Tetragonal Hf5CuZn4 from first principles

The starting structure is a calculated one from the Alexandria database (agm003642740).

How was it computed?
Our DFT code relaxed the cell in r2SCAN, with our DFT code's soft PAW datasets, plane waves to 500 eV, Gaussian smearing of 0.1 eV. That geometry also served for the hybrid HSE06 (our DFT code). A copy was also relaxed with PBEsol (our DFT code).

Computing times, on virtual CPUs of a shared AMD EPYC server
Method | k-points | One run
r2SCAN (our DFT code) | 10×10×2 | 82 s on 1 CPU
r2SCAN (VASP) | 10×10×2 | not given
PBEsol (our DFT code) | 10×10×2 | 60 s on 1 CPU
r2SCAN+SOC (our DFT code) | 10×10×2 | 82 s on 4 CPUs
HSE06 (our DFT code) | 10×10×2 | 55 s on 8 CPUs
HSEsol (our DFT code) | 10×10×2 | 47 s on 8 CPUs
One run is the wall time to compute the 10-atom cell from scratch, at fixed geometry with those k-points, plus any analysis of its bands, orbitals and charges, which differs between methods.

HSE06 tends to make a metal's bands too wide and its moments too large, so a GGA is often nearer to measurement. The density of states is a broadened average over interpolated bands, and can be 20% or more from the value at the Fermi level itself.

Where are the atoms?
The crystal is tetragonal (P4/mmm). Its primitive cell in POSCAR format:
Hf5CuZn4
1.0
3.2659 0 0
0 3.2659 0
0 0 16.3684
Cu Zn Hf
1 4 5
Direct
0.5 0.5 0.5
0.5 0.5 0.1008
0.5 0.5 0.8992
0.5 0.5 0.3028
0.5 0.5 0.6972
0 0 0
0 0 0.2016
0 0 0.7984
0 0 0.4034
0 0 0.5966

What does the calculation predict?
Formation energy (eV/atom): r2SCAN gives −0.196, PBEsol gives −0.186
Volume per atom (Å³): r2SCAN gives 17.46, PBEsol gives 17.10
Bulk modulus (GPa): PBEsol gives 130
Density of states at E_F (states/eV per atom): r2SCAN gives 0.66, HSE06 gives 0.52, PBEsol gives 0.68
Shear modulus (GPa): PBEsol gives 44
Debye temperature from elasticity (K): PBEsol gives 251

It has no band gap in r2SCAN, and the states at the Fermi level are mainly Hf d. It has none in HSE06 or HSEsol either.

What is known of its stability?
At 0 K, PBEsol finds no imaginary vibration at the zone centre, though the machine-learned potential MACE-MPA-0 finds it unstable, with imaginary vibration in a supercell of 40 atoms (down to 32i cm⁻¹).